Relaxed structures: In2GaAlAs4

In In2GaAlAs4, every Al atom was replaced by B or Sb. Each began in the structure of In2GaAlAs4, and the atoms and the lattice relaxed within its symmetry.

In2GaAlAs4 (I-42m), relaxed in r2SCAN:
{"group": "I-42m", "cell": {"a": 5.875, "c": 11.827}, "sites": [["Al", "2b", 0, 0, 0.5], ["As", "8i", 0.2498, 0.2498, 0.6147], ["Ga", "2a", 0, 0, 0], ["In", "4d", 0, 0.5, 0.25]]}

In2GaAlAs4 (I-42m), relaxed in PBEsol:
{"group": "I-42m", "cell": {"a": 5.864, "c": 11.784}, "sites": [["Al", "2b", 0, 0, 0.5], ["As", "8i", 0.2499, 0.2499, 0.1149], ["Ga", "2a", 0, 0, 0], ["In", "4d", 0, 0.5, 0.25]]}

In2GaBAs4 (I-42m), relaxed in PBEsol:
{"group": "I-42m", "cell": {"a": 5.609, "c": 11.448}, "sites": [["As", "8i", 0.2194, 0.2194, 0.6052], ["B", "2b", 0, 0, 0.5], ["Ga", "2a", 0, 0, 0], ["In", "4d", 0, 0.5, 0.25]]}

In2GaSbAs4 (I-42m), relaxed in PBEsol:
{"group": "I-42m", "cell": {"a": 6.188, "c": 11.665}, "sites": [["As", "8i", 0.2277, 0.2277, 0.122], ["Ga", "2a", 0, 0, 0], ["In", "4d", 0, 0.5, 0.25], ["Sb", "2b", 0, 0, 0.5]]}

In2GaSbAs4 (I-42m), held on the lattice of In2GaAlAs4, relaxed in r2SCAN:
{"group": "I-42m", "cell": {"a": 5.875, "c": 11.826}, "sites": [["As", "8i", 0.2244, 0.2244, 0.1232], ["Ga", "2a", 0, 0, 0], ["In", "4d", 0, 0.5, 0.25], ["Sb", "2b", 0, 0, 0.5]]}

In2GaSbAs4 (I-42m), held on the lattice of In2GaAlAs4, relaxed in PBEsol:
{"group": "I-42m", "cell": {"a": 5.864, "c": 11.783}, "sites": [["As", "8i", 0.2255, 0.2255, 0.123], ["Ga", "2a", 0, 0, 0], ["In", "4d", 0, 0.5, 0.25], ["Sb", "2b", 0, 0, 0.5]]}
